Relaxed structures: BaO

The crystal structure of BaO was changed from rocksalt to wurtzite or P4/nmm. The composition was held, and the atoms and the lattice relaxed within each structure's symmetry.

BaO (Fm-3m), relaxed in PBE (VASP):
{"group": "Fm-3m", "cell": {"a": 5.572}, "sites": [["Ba", "4a", 0, 0, 0], ["O", "4b", 0, 0, 0.5]]}

BaO (P63/mmc), relaxed in PBE (VASP):
{"group": "P6_3/mmc", "cell": {"a": 4.549, "c": 5.619}, "sites": [["Ba", "2d", "1/3", "2/3", 0.75], ["O", "2c", "1/3", "2/3", 0.25]]}

BaO (P4/nmm), unstable to distortion according to a learned potential, relaxed in PBE (VASP):
{"group": "P4/nmm", "origin": 2, "cell": {"a": 4.706, "c": 3.933}, "sites": [["Ba", "2c", 0.25, 0.25, 0.2708], ["O", "2a", 0.25, 0.75, 0]]}

BaO (P4/nmm), unstable to distortion according to a learned potential, relaxed in LDA (Quantum ESPRESSO):
{"group": "P4/nmm", "origin": 2, "cell": {"a": 4.587, "c": 3.626}, "sites": [["Ba", "2c", 0.25, 0.25, 0.3094], ["O", "2a", 0.25, 0.75, 0]]}
